Crystal record: Sc2RhSn (P4/mmm)

Sc2RhSn was modelled from Sc2RuSn (P4/mmm) by replacing Ru by Rh.

How was it computed?
PBEsol: plane-wave DFT (our DFT code), gave the structure
r2SCAN: meta-GGA DFT (our DFT code), relaxed for itself

Computing times, on virtual CPUs of a shared AMD EPYC server
Method | k-points | One run
PBEsol (our DFT code) | 12×12×5 | 27 s on 1 CPU
r2SCAN (our DFT code) | 12×12×5 | 48 s on 1 CPU
HSE06 (our DFT code) | 10×10×4 | 74 s on 2 CPUs
RPA@r2SCAN (VASP) | n/a | not given
PBEsol+DMFT (w2dynamics) | 16×16×8 | not given
One run is the wall time to compute the 4-atom cell from scratch, at fixed geometry with those k-points, plus any analysis of its bands, orbitals and charges, which differs between methods. The RPA's time for a cell covers about twenty starts of its program, on the primitive cell and several k-meshes, which count as one run. DMFT's k-points and times are for primitive cells, which can have fewer atoms, and one run covers its bands and all the iterations of its loop.

The plasma energy is the unscreened one, from the bands' slopes on the Fermi surface, which was sampled on a fine grid of its own, and not on the k-mesh. It is not the plasmon's energy, which is shifted by transitions between bands. Among metals that have been measured, Drude fits to optical data mostly come within 10% of such values for simple and noble metals. They are up to about 40% lower for transition metals and their compounds, and lower still for strongly correlated ones. The mean over directions is a root mean square. The product ρλ of resistivity and mean free path follows from the Fermi surface alone, which was sampled on a fine grid of its own, and not on the k-mesh. It assumes one mean free path λ for all electrons, and gives neither ρ nor λ by itself. The smaller it is, the less resistivity a thin film's or wire's surfaces add. As a guide to real films it is rough: among metals that have been measured, fits to resistivity against thickness match it for some, and are larger for most, at times tenfold. The mean over directions is a harmonic one.

What does the calculation predict?
Property | Method and value
Formation energy (eV/atom) | PBEsol gives −0.801, r2SCAN gives −0.821
Volume per atom (Å³) | PBEsol gives 19.10, r2SCAN gives 19.64
Drude plasma energy (mean over directions), in eV | PBEsol gives 4.01, r2SCAN gives 4.14
Resistivity times mean free path, ρλ (mean over directions), in 10⁻¹⁶ Ω m² | PBEsol gives 15.9, r2SCAN gives 15.6

It has no band gap in PBEsol, and the states at the Fermi level are mainly Sc d and Rh d. It has none in HSE06 either. The machine-learned potential SevenNet-0 has no result, as it relaxes the crystal to another structure. Dynamical mean-field theory (PBEsol+DMFT in w2dynamics; U = 4.5 eV and J = 0.67 eV on Rh d) describes the paramagnet at 600 K. Such results depend on U and J. The paramagnet is a Fermi liquid. It has a mass enhancement of 1.0 and no large unscreened d moment.

What is known of its stability?
At 0 K, PBEsol finds an imaginary vibration in a supercell of 128 atoms, which may only come from too few k-points, though PBEsol in the program GPAW finds no imaginary vibration at the zone centre. The RPA's numerical error is about 5 meV per atom in a crystal with a clear gap and 15 in one without, or at times three times that, so it doesn't resolve smaller differences. In RPA@r2SCAN (VASP), at the PBEsol geometry and so with some strain energy, this crystal's formation energy from the elements is −0.768 eV/atom.

Where are the atoms?
The crystal is tetragonal (P4/mmm). Its primitive cell in POSCAR format:
Sc2RhSn
1.0
3.186 0 0
0 3.186 0
0 0 7.5274
Sc Rh Sn
2 1 1
Direct
0 0 0.2137
0 0 0.7863
0.5 0.5 0
0.5 0.5 0.5